Relaxed structures: IrGe4

In IrGe4, one Ir atom in 6 was replaced by Be or Lu. All runs used one cell of 30 atoms, in which the atoms and the lattice relaxed.

Be substituting for Ir in IrGe4 (P3121), 1 in 6, relaxed in r2SCAN:
{"group": "C2", "cell": {"a": 10.796, "b": 6.21, "c": 15.662, "beta": 90.06}, "sites": [["Be", "2b", 0, 0.3228, 0.5], ["Ge", "4c", 0.0008, 0.0805, 0.7526], ["Ge", "4c", 0.0014, 0.6167, 0.7508], ["Ge", "4c", 0.0365, 0.9661, 0.582], ["Ge", "4c", 0.0385, 0.9587, 0.0827], ["Ge", "4c", 0.1086, 0.3702, 0.142], ["Ge", "4c", 0.1125, 0.3684, 0.643], ["Ge", "4c", 0.1312, 0.6428, 0.4756], ["Ge", "4c", 0.1318, 0.6497, 0.9761], ["Ge", "4c", 0.191, 0.1903, 0.9171], ["Ge", "4c", 0.1969, 0.1951, 0.4142], ["Ge", "4c", 0.2408, 0.9761, 0.1913], ["Ge", "4c", 0.2415, 0.9829, 0.6949], ["Ir", "2a", 0, 0.3166, 0], ["Ir", "4c", 0.1553, 0.842, 0.3338], ["Ir", "4c", 0.159, 0.8408, 0.8345]]}

Be substituting for Ir in IrGe4 (P3121), 1 in 6, relaxed in PBEsol:
{"group": "C2", "cell": {"a": 10.74, "b": 6.176, "c": 15.604, "beta": 90.01}, "sites": [["Be", "2b", 0, 0.3211, 0.5], ["Ge", "4c", 0.0014, 0.0887, 0.7518], ["Ge", "4c", 0.0017, 0.6199, 0.7502], ["Ge", "4c", 0.0421, 0.9557, 0.083], ["Ge", "4c", 0.0429, 0.9573, 0.5821], ["Ge", "4c", 0.1095, 0.3742, 0.141], ["Ge", "4c", 0.1132, 0.3714, 0.6409], ["Ge", "4c", 0.1335, 0.6479, 0.9749], ["Ge", "4c", 0.1339, 0.6399, 0.4748], ["Ge", "4c", 0.1898, 0.1899, 0.917], ["Ge", "4c", 0.1911, 0.194, 0.4156], ["Ge", "4c", 0.2425, 0.9762, 0.193], ["Ge", "4c", 0.2444, 0.9809, 0.6951], ["Ir", "2a", 0, 0.316, 0], ["Ir", "4c", 0.1542, 0.8432, 0.3344], ["Ir", "4c", 0.1583, 0.8422, 0.8342]]}

Be substituting for Ir in IrGe4 (P3121), 1 in 6, relaxed in HSE06:
{"group": "C2", "cell": {"a": 10.753, "b": 6.199, "c": 15.618, "beta": 90.12}, "sites": [["Be", "2b", 0, 0.3236, 0.5], ["Ge", "4c", 0.0005, 0.0835, 0.7526], ["Ge", "4c", 0.0016, 0.6191, 0.7507], ["Ge", "4c", 0.0383, 0.9613, 0.5821], ["Ge", "4c", 0.0393, 0.9581, 0.0827], ["Ge", "4c", 0.1086, 0.3729, 0.1413], ["Ge", "4c", 0.1115, 0.3694, 0.6421], ["Ge", "4c", 0.1327, 0.6482, 0.9751], ["Ge", "4c", 0.133, 0.6405, 0.4744], ["Ge", "4c", 0.1903, 0.1898, 0.917], ["Ge", "4c", 0.1964, 0.1944, 0.4138], ["Ge", "4c", 0.2423, 0.9757, 0.1923], ["Ge", "4c", 0.2429, 0.9833, 0.6961], ["Ir", "2a", 0, 0.3173, 0], ["Ir", "4c", 0.156, 0.8424, 0.334], ["Ir", "4c", 0.1593, 0.841, 0.8344]]}

Lu substituting for Ir in IrGe4 (P3121), 1 in 6, relaxed in r2SCAN:
{"group": "C2", "cell": {"a": 10.746, "b": 6.265, "c": 16.197, "beta": 91.47}, "sites": [["Ge", "4c", 0.0087, 0.918, 0.2427], ["Ge", "4c", 0.011, 0.3771, 0.2399], ["Ge", "4c", 0.0356, 0.0292, 0.9194], ["Ge", "4c", 0.0668, 0.1013, 0.4], ["Ge", "4c", 0.1044, 0.6245, 0.8631], ["Ge", "4c", 0.1163, 0.6284, 0.3468], ["Ge", "4c", 0.1286, 0.3519, 0.5353], ["Ge", "4c", 0.1315, 0.341, 0.0222], ["Ge", "4c", 0.194, 0.7989, 0.0812], ["Ge", "4c", 0.2228, 0.8061, 0.6005], ["Ge", "4c", 0.2364, 0.0128, 0.8132], ["Ge", "4c", 0.2462, 0.5004, 0.7084], ["Ir", "2a", 0, 0.6751, 0], ["Ir", "4c", 0.1471, 0.1468, 0.6751], ["Ir", "4c", 0.1642, 0.1501, 0.1586], ["Lu", "2b", 0, 0.7521, 0.5]]}

Lu substituting for Ir in IrGe4 (P3121), 1 in 6, relaxed in PBEsol:
{"group": "C2", "cell": {"a": 10.697, "b": 6.219, "c": 16.138, "beta": 91.5}, "sites": [["Ge", "4c", 0.0094, 0.9091, 0.2428], ["Ge", "4c", 0.0115, 0.3738, 0.2414], ["Ge", "4c", 0.0397, 0.0337, 0.9194], ["Ge", "4c", 0.069, 0.1057, 0.4006], ["Ge", "4c", 0.1046, 0.6213, 0.8637], ["Ge", "4c", 0.1173, 0.6287, 0.3496], ["Ge", "4c", 0.1322, 0.3578, 0.5358], ["Ge", "4c", 0.1332, 0.344, 0.0234], ["Ge", "4c", 0.1928, 0.7997, 0.0815], ["Ge", "4c", 0.2179, 0.8037, 0.6009], ["Ge", "4c", 0.2375, 0.0126, 0.8118], ["Ge", "4c", 0.2428, 0.4999, 0.7095], ["Ir", "2a", 0, 0.6767, 0], ["Ir", "4c", 0.1456, 0.1436, 0.6741], ["Ir", "4c", 0.1632, 0.1489, 0.159], ["Lu", "2b", 0, 0.7582, 0.5]]}

Lu substituting for Ir in IrGe4 (P3121), 1 in 6, relaxed in HSE06:
{"group": "C2", "cell": {"a": 10.715, "b": 6.258, "c": 16.16, "beta": 91.23}, "sites": [["Ge", "4c", 0.007, 0.916, 0.2422], ["Ge", "4c", 0.0091, 0.3743, 0.2392], ["Ge", "4c", 0.0362, 0.029, 0.9196], ["Ge", "4c", 0.0649, 0.1067, 0.3993], ["Ge", "4c", 0.1055, 0.6214, 0.8642], ["Ge", "4c", 0.1132, 0.625, 0.3466], ["Ge", "4c", 0.1328, 0.3433, 0.0234], ["Ge", "4c", 0.1333, 0.3557, 0.5369], ["Ge", "4c", 0.1931, 0.7991, 0.0813], ["Ge", "4c", 0.2232, 0.8065, 0.6018], ["Ge", "4c", 0.2394, 0.0132, 0.8121], ["Ge", "4c", 0.2473, 0.4993, 0.7093], ["Ir", "2a", 0, 0.6739, 0], ["Ir", "4c", 0.1493, 0.1465, 0.6754], ["Ir", "4c", 0.1639, 0.1502, 0.1585], ["Lu", "2b", 0, 0.7539, 0.5]]}
